Relaxed structures: IrSF

In IrSF, one S atom in 16 was replaced by Se, Sb or I. All runs used one cell of 48 atoms, in which the atoms and the lattice relaxed.

IrSF (R3m), relaxed in r2SCAN+D3(BJ):
{"group": "R3m", "cell": {"a": 3.342, "c": 14.705}, "sites": [["F", "3a", 0, 0, 0.7486], ["Ir", "3a", 0, 0, 0.0008], ["S", "3a", 0, 0, 0.257]]}

IrSF (R3m), relaxed in rVV10:
{"group": "R3m", "cell": {"a": 3.405, "c": 14.7}, "sites": [["F", "3a", 0, 0, 0.7504], ["Ir", "3a", 0, 0, 0.0004], ["S", "3a", 0, 0, 0.2556]]}

IrSF (R3m), relaxed in r2SCAN+rVV10:
{"group": "R3m", "cell": {"a": 3.341, "c": 14.652}, "sites": [["F", "3a", 0, 0, 0.2511], ["Ir", "3a", 0, 0, 0.9991], ["S", "3a", 0, 0, 0.7434]]}

Se substituting for S in IrSF (R3m), 1 in 16, relaxed in r2SCAN+D3(BJ):
{"group": "R3m", "cell": {"a": 13.397, "c": 14.733}, "sites": [["F", "3a", 0, 0, 0.4984], ["F", "9b", 0.0031, 0.5015, 0.5], ["F", "9b", 0.0831, 0.1663, 0.1638], ["F", "9b", 0.1664, 0.0832, 0.8323], ["F", "18c", 0.0004, 0.2504, 0.4983], ["Ir", "3a", 0, 0, 0.7507], ["Ir", "9b", 0.0001, 0.5, 0.7509], ["Ir", "9b", 0.0833, 0.1667, 0.4177], ["Ir", "9b", 0.17, 0.085, 0.0841], ["Ir", "18c", 0.084, 0.4168, 0.4179], ["S", "9b", 0.0001, 0.5, 0.0074], ["S", "9b", 0.0833, 0.1666, 0.6741], ["S", "9b", 0.1666, 0.0833, 0.3409], ["S", "18c", 0.0823, 0.4152, 0.6742], ["Se", "3a", 0, 0, 0.9971]]}

Se substituting for S in IrSF (R3m), 1 in 16, relaxed in rVV10:
{"group": "R3m", "cell": {"a": 13.65, "c": 14.71}, "sites": [["F", "3a", 0, 0, 0.5], ["F", "9b", 0.0038, 0.5019, 0.5021], ["F", "9b", 0.0832, 0.1664, 0.1656], ["F", "9b", 0.166, 0.083, 0.8342], ["F", "18c", 0.0005, 0.2503, 0.5001], ["Ir", "3a", 0, 0, 0.7499], ["Ir", "9b", 0.0833, 0.1666, 0.417], ["Ir", "9b", 0.1667, 0.3334, 0.0839], ["Ir", "9b", 0.1703, 0.0852, 0.0839], ["Ir", "18c", 0.0841, 0.4169, 0.4175], ["S", "9b", 0.0001, 0.5, 0.0058], ["S", "9b", 0.0834, 0.1667, 0.6725], ["S", "9b", 0.1667, 0.0834, 0.3392], ["S", "18c", 0.0822, 0.4151, 0.673], ["Se", "3a", 0, 0, 0.9955]]}

Se substituting for S in IrSF (R3m), 1 in 16, relaxed in r2SCAN+rVV10:
{"group": "R3m", "cell": {"a": 13.393, "c": 14.68}, "sites": [["F", "3a", 0, 0, 0.4985], ["F", "9b", 0.0031, 0.5016, 0.5004], ["F", "9b", 0.0833, 0.1665, 0.1642], ["F", "9b", 0.1663, 0.0831, 0.8327], ["F", "18c", 0.0004, 0.2502, 0.4986], ["Ir", "3a", 0, 0, 0.7508], ["Ir", "9b", 0.0833, 0.1666, 0.4175], ["Ir", "9b", 0.1667, 0.3333, 0.0843], ["Ir", "9b", 0.17, 0.085, 0.0843], ["Ir", "18c", 0.084, 0.4168, 0.418], ["S", "9b", 0.0001, 0.5, 0.0069], ["S", "9b", 0.0833, 0.1666, 0.6738], ["S", "9b", 0.1667, 0.0833, 0.3403], ["S", "18c", 0.0823, 0.4152, 0.6739], ["Se", "3a", 0, 0, 0.9969]]}

Sb substituting for S in IrSF (R3m), 1 in 16, relaxed in r2SCAN+D3(BJ):
{"group": "R3m", "cell": {"a": 13.462, "c": 14.646}, "sites": [["F", "3a", 0, 0, 0.4982], ["F", "9b", 0.0255, 0.5128, 0.5046], ["F", "9b", 0.0821, 0.1642, 0.1619], ["F", "9b", 0.1737, 0.0869, 0.8336], ["F", "18c", 0.0023, 0.251, 0.4979], ["Ir", "3a", 0, 0, 0.7535], ["Ir", "9b", 0.0831, 0.1661, 0.4171], ["Ir", "9b", 0.1667, 0.3334, 0.0847], ["Ir", "9b", 0.1682, 0.0841, 0.0818], ["Ir", "18c", 0.085, 0.4172, 0.4188], ["S", "9b", 0.0009, 0.5005, 0.0069], ["S", "9b", 0.0829, 0.1657, 0.6762], ["S", "9b", 0.1673, 0.0837, 0.3409], ["S", "18c", 0.0825, 0.4141, 0.6758], ["Sb", "3a", 0, 0, 0.9728]]}

Sb substituting for S in IrSF (R3m), 1 in 16, relaxed in rVV10:
{"group": "R3m", "cell": {"a": 13.718, "c": 14.645}, "sites": [["F", "3a", 0, 0, 0.4998], ["F", "9b", 0.028, 0.514, 0.5067], ["F", "9b", 0.0819, 0.1639, 0.1642], ["F", "9b", 0.1725, 0.0862, 0.8346], ["F", "18c", 0.0031, 0.2518, 0.4996], ["Ir", "3a", 0, 0, 0.7503], ["Ir", "9b", 0.0831, 0.1663, 0.4166], ["Ir", "9b", 0.1668, 0.3335, 0.0849], ["Ir", "9b", 0.1684, 0.0842, 0.0822], ["Ir", "18c", 0.0853, 0.4176, 0.4181], ["S", "9b", 0.0009, 0.5004, 0.0053], ["S", "9b", 0.0833, 0.1665, 0.6734], ["S", "9b", 0.1675, 0.0838, 0.3399], ["S", "18c", 0.0828, 0.4143, 0.6752], ["Sb", "3a", 0, 0, 0.9708]]}

Sb substituting for S in IrSF (R3m), 1 in 16, relaxed in r2SCAN+rVV10:
{"group": "R3m", "cell": {"a": 13.461, "c": 14.587}, "sites": [["F", "3a", 0, 0, 0.4984], ["F", "9b", 0.0256, 0.5128, 0.5049], ["F", "9b", 0.0822, 0.1643, 0.1623], ["F", "9b", 0.1741, 0.087, 0.8339], ["F", "18c", 0.0024, 0.251, 0.4981], ["Ir", "3a", 0, 0, 0.7537], ["Ir", "9b", 0.0831, 0.1661, 0.417], ["Ir", "9b", 0.1667, 0.3334, 0.0847], ["Ir", "9b", 0.1683, 0.0841, 0.082], ["Ir", "18c", 0.085, 0.4172, 0.4189], ["S", "9b", 0.0009, 0.5005, 0.0065], ["S", "9b", 0.0828, 0.1657, 0.6758], ["S", "9b", 0.1673, 0.0837, 0.3404], ["S", "18c", 0.0826, 0.4142, 0.6755], ["Sb", "3a", 0, 0, 0.9726]]}

I substituting for S in IrSF (R3m), 1 in 16, spin-polarized, relaxed in r2SCAN+D3(BJ):
{"group": "R3m", "cell": {"a": 13.448, "c": 14.841}, "sites": [["F", "3a", 0, 0, 0.4973], ["F", "9b", 0.0061, 0.5031, 0.5013], ["F", "9b", 0.0835, 0.167, 0.1627], ["F", "9b", 0.1661, 0.083, 0.8317], ["F", "18c", 0.0012, 0.2507, 0.4974], ["I", "3a", 0, 0, 0.9839], ["Ir", "3a", 0, 0, 0.7487], ["Ir", "9b", 0.0833, 0.1666, 0.4175], ["Ir", "9b", 0.1669, 0.3338, 0.0849], ["Ir", "9b", 0.1737, 0.0869, 0.0856], ["Ir", "18c", 0.0851, 0.4169, 0.4181], ["S", "9b", 0.0005, 0.5002, 0.0077], ["S", "9b", 0.0837, 0.1673, 0.6744], ["S", "9b", 0.1666, 0.0833, 0.3416], ["S", "18c", 0.0808, 0.4135, 0.6762]]}

I substituting for S in IrSF (R3m), 1 in 16, spin-polarized, relaxed in rVV10:
{"group": "R3m", "cell": {"a": 13.711, "c": 14.774}, "sites": [["F", "3a", 0, 0, 0.499], ["F", "9b", 0.005, 0.5025, 0.5036], ["F", "9b", 0.0836, 0.1672, 0.1649], ["F", "9b", 0.1663, 0.0831, 0.8335], ["F", "18c", 0.0015, 0.2509, 0.4993], ["I", "3a", 0, 0, 0.9836], ["Ir", "3a", 0, 0, 0.747], ["Ir", "9b", 0.0833, 0.1666, 0.4169], ["Ir", "9b", 0.167, 0.3339, 0.0848], ["Ir", "9b", 0.1748, 0.0874, 0.086], ["Ir", "18c", 0.0853, 0.417, 0.4174], ["S", "9b", 0.0006, 0.5003, 0.0059], ["S", "9b", 0.0838, 0.1677, 0.6723], ["S", "9b", 0.1667, 0.0833, 0.3401], ["S", "18c", 0.0807, 0.4135, 0.6748]]}

I substituting for S in IrSF (R3m), 1 in 16, spin-polarized, relaxed in r2SCAN+rVV10:
{"group": "R3m", "cell": {"a": 13.446, "c": 14.779}, "sites": [["F", "3a", 0, 0, 0.4975], ["F", "9b", 0.0063, 0.5032, 0.5017], ["F", "9b", 0.0835, 0.1671, 0.1632], ["F", "9b", 0.1662, 0.0831, 0.8319], ["F", "18c", 0.0013, 0.2507, 0.4978], ["I", "3a", 0, 0, 0.9838], ["Ir", "3a", 0, 0, 0.7486], ["Ir", "9b", 0.0833, 0.1666, 0.4174], ["Ir", "9b", 0.1669, 0.3338, 0.085], ["Ir", "9b", 0.1738, 0.0869, 0.0859], ["Ir", "18c", 0.0851, 0.417, 0.4181], ["S", "9b", 0.0005, 0.5002, 0.0072], ["S", "9b", 0.0837, 0.1674, 0.6739], ["S", "9b", "1/6", "1/12", 0.3412], ["S", "18c", 0.0809, 0.4135, 0.6758]]}
